Relaxed structures: GaAl2N3

In GaAl2N3, every N atom was replaced by P, As or Sb. Each began in the structure of GaAl2N3, and the atoms and the lattice relaxed within its symmetry.

GaAl2N3 (Imm2), relaxed in PBEsol (Quantum ESPRESSO):
{"group": "Imm2", "cell": {"a": 3.127, "b": 9.376, "c": 4.415}, "sites": [["Al", "4d", 0, 0.1675, 0.0003], ["Ga", "2b", 0, 0.5, 0.9997], ["N", "2a", 0, 0, 0.7622], ["N", "4d", 0, 0.3295, 0.7437]]}

GaAl2N3 (Imm2), relaxed in LDA (VASP):
{"group": "Imm2", "cell": {"a": 3.105, "b": 9.308, "c": 4.383}, "sites": [["Al", "4d", 0, 0.1675, 0.9997], ["Ga", "2b", 0, 0.5, 0.0003], ["N", "2a", 0, 0, 0.2387], ["N", "4d", 0, 0.3297, 0.2559]]}

GaAl2N3 (Imm2), relaxed in SCAN+rVV10 (VASP):
{"group": "Imm2", "cell": {"a": 3.115, "b": 9.339, "c": 4.399}, "sites": [["Al", "4d", 0, 0.1676, 0.9996], ["Ga", "2b", 0, 0.5, 0.0004], ["N", "2a", 0, 0, 0.2364], ["N", "4d", 0, 0.3289, 0.257]]}

GaAl2N3 (Imm2), relaxed in HSE06 (VASP):
{"group": "Imm2", "cell": {"a": 3.118, "b": 9.351, "c": 4.404}, "sites": [["Al", "4d", 0, 0.1676, 0.9999], ["Ga", "2b", 0, 0.5, 0.0001], ["N", "2a", 0, 0, 0.2373], ["N", "4d", 0, 0.3293, 0.2565]]}

GaAl2P3 (Imm2), relaxed in SCAN+rVV10 (VASP):
{"group": "Imm2", "cell": {"a": 3.857, "b": 11.574, "c": 5.45}, "sites": [["Al", "4d", 0, 0.1665, 0.9996], ["Ga", "2b", 0, 0.5, 0.0011], ["P", "2a", 0, 0, 0.2497], ["P", "4d", 0, 0.3331, 0.25]]}

GaAl2P3 (Imm2), relaxed in HSE06 (VASP):
{"group": "Imm2", "cell": {"a": 3.865, "b": 11.6, "c": 5.469}, "sites": [["Al", "4d", 0, 0.1667, 0], ["Ga", "2b", 0, 0.5, 0.0001], ["P", "2a", 0, 0, 0.7505], ["P", "4d", 0, 0.3333, 0.7497]]}

GaAl2As3 (Imm2), relaxed in SCAN+rVV10 (VASP):
{"group": "Imm2", "cell": {"a": 4.005, "b": 12.006, "c": 5.661}, "sites": [["Al", "4d", 0, 0.1667, 0.9998], ["As", "2a", 0, 0, 0.2495], ["As", "4d", 0, 0.3332, 0.2505], ["Ga", "2b", 0, 0.5, 0]]}

GaAl2As3 (Imm2), relaxed in HSE06 (VASP):
{"group": "Imm2", "cell": {"a": 4.012, "b": 12.043, "c": 5.68}, "sites": [["Al", "4d", 0, 0.1667, 0.9999], ["As", "2a", 0, 0, 0.2492], ["As", "4d", 0, 0.3331, 0.2504], ["Ga", "2b", 0, 0.5, 0.0002]]}

GaAl2Sb3 (Imm2), relaxed in SCAN+rVV10 (VASP):
{"group": "Imm2", "cell": {"a": 4.349, "b": 13.033, "c": 6.138}, "sites": [["Al", "4d", 0, 0.1664, 0.9998], ["Ga", "2b", 0, 0.5, 0.0001], ["Sb", "2a", 0, 0, 0.2525], ["Sb", "4d", 0, 0.3341, 0.2489]]}

GaAl2Sb3 (Imm2), relaxed in HSE06 (VASP):
{"group": "Imm2", "cell": {"a": 4.354, "b": 13.072, "c": 6.165}, "sites": [["Al", "4d", 0, 0.1665, 0], ["Ga", "2b", 0, 0.5, 0.9998], ["Sb", "2a", 0, 0, 0.7488], ["Sb", "4d", 0, 0.3338, 0.7507]]}
